CaInSn (P63/mmc)

CaInSn was derived from CaZnSn (P63/mmc) by replacing Zn by In.

The geometry is from PBEsol (420 eV cutoff) under symmetry constraints. Values from the hybrid HSE06, the machine-learned potential SevenNet-0 and r2SCAN follow a separate relaxation.

Computing times, on virtual CPUs of a shared Intel Xeon server
Method | k-points | One run
PBEsol | 10×10×5 | 53 s on 1 CPU
r2SCAN | 10×10×5 | 45 s on 1 CPU
HSE06 | 8×8×4 | 67 s on 6 CPUs
SevenNet-0 | n/a | under 1 s on 1 CPU
One run is the wall time to compute the 6-atom cell from scratch, at fixed geometry with those k-points, plus any analysis of its bands, orbitals and charges, which differs between methods.

The cell's proportions changed by 33% as it relaxed. A machine-learned potential finds that this structure, once disturbed, distorts and gains at least 41 meV per atom. PBEsol: This metal's shear constants change too much with the k-mesh or smearing to give. HSE06 tends to make a metal's bands too wide and its moments too large, so a GGA is often nearer to measurement. The density of states is a broadened average over interpolated bands, and can be 20% or more from the value at the Fermi level itself.

The crystal is hexagonal (P63/mmc). Its primitive cell in JSON:
{"lattice_angstrom": [[5.1726, 0.0, 0.0], [-2.5863, 4.4796, 0.0], [0.0, 0.0, 6.7306]], "species": ["Ca", "Ca", "In", "In", "Sn", "Sn"], "fractional": [[0.0, 0.0, 0.0], [0.0, 0.0, 0.5], [0.3333, 0.6667, 0.25], [0.6667, 0.3333, 0.75], [0.3333, 0.6667, 0.75], [0.6667, 0.3333, 0.25]]}

At 0 K, PBEsol finds it unstable, with imaginary vibration at the zone centre (down to 32i cm⁻¹).

Property | PBEsol | HSE06 | SevenNet-0 | r2SCAN
Formation energy (eV/atom) | −0.458 | −0.412 | −0.443 | −0.459
Volume per atom (Å³) | 25.99 | 27.22 | 27.62 | 26.86
Bulk modulus (GPa) | 44 | n/a | n/a | n/a
Density of states at E_F (states/eV per atom) | 0.37 | 0.31 | n/a | 0.34
Highest phonon at Γ (cm⁻¹) | 233 | 218 | 122 | 228

It has no band gap in PBEsol. It has none in HSE06 either.